In3Sn (P63/mmc)

In3Sn was derived from Ag3Sn (P63/mmc) by replacing Ag by In.

We optimised the atoms and lattice with plane-wave r2SCAN in VASP, keeping the symmetry. For comparison we relaxed it with PBEsol (GPAW), the machine-learned potential MACE-MPA-0 and revTPSS (VASP).

Computing times, on virtual CPUs of a shared AMD EPYC server
Method | k-points | One run
r2SCAN (VASP) | 8×8×8 | not given
PBEsol (GPAW) | 8×8×8 | 2.3 min on 6 CPUs
revTPSS (VASP) | 8×8×8 | not given
SCAN+rVV10 (VASP) | 8×8×8 | not given
MACE-MPA-0 | n/a | under 1 s on 1 CPU
One run is the wall time to compute the 8-atom cell from scratch, at fixed geometry with those k-points, plus any analysis of its bands, orbitals and charges, which differs between methods.

Optical values are for the mean permittivity over polarisations, from direct transitions, broadened by 0.1 eV or more, and lack excitons, local fields and phonons. They have a k-mesh of their own (12×12×12), which can leave them a few per cent off. Free electrons have Gaussian fillings of 0.2 eV here, and an assumed damping of 0.1 eV. In tests on known metals, the reflectance of orange or red light was typically 5 points off, but up to 30 in coloured ones such as copper and gold. A good reflector's index mostly follows from the damping, and can be several times off. In tests on known crystals, the index and extinction at 193 nm were typically 0.1 off, and at times 0.6.

The crystal is hexagonal (P63/mmc). Its primitive cell in fractional coordinates:
a, b, c = 6.653, 6.653, 5.565 Å; α, β, γ = 90°, 90°, 120°
In 0.8325 0.665 0.25
In 0.1675 0.335 0.75
In 0.1675 0.8325 0.75
In 0.8325 0.1675 0.25
In 0.335 0.1675 0.25
In 0.665 0.8325 0.75
Sn 0.3333 0.6667 0.25
Sn 0.6667 0.3333 0.75

At 0 K, MACE-MPA-0 finds no imaginary vibration in a supercell of 64 atoms. In r2SCAN it is unstable against its elements.

Property | Method and value
Formation energy (eV/atom) | r2SCAN gives 0.069, PBEsol gives 0.010, MACE-MPA-0 gives 0.016, revTPSS gives −0.018
Volume per atom (Å³) | r2SCAN gives 26.67, PBEsol gives 25.57, MACE-MPA-0 gives 27.46, revTPSS gives 25.58
Reflectance at 589 nm (%) | r2SCAN gives 90.8, PBEsol gives 91.9
Refractive index at 589 nm | r2SCAN gives 1.04, PBEsol gives 0.91
Extinction coefficient at 193 nm | r2SCAN gives 1.88, PBEsol gives 1.89
Bulk modulus (GPa) | MACE-MPA-0 gives 32

It has no band gap in r2SCAN, and the states at the Fermi level are mainly In p, Sn p and In s.

A sample of this composition has been made, with a cell that fits I4/mmm (quoted by Zhou et al., 2023).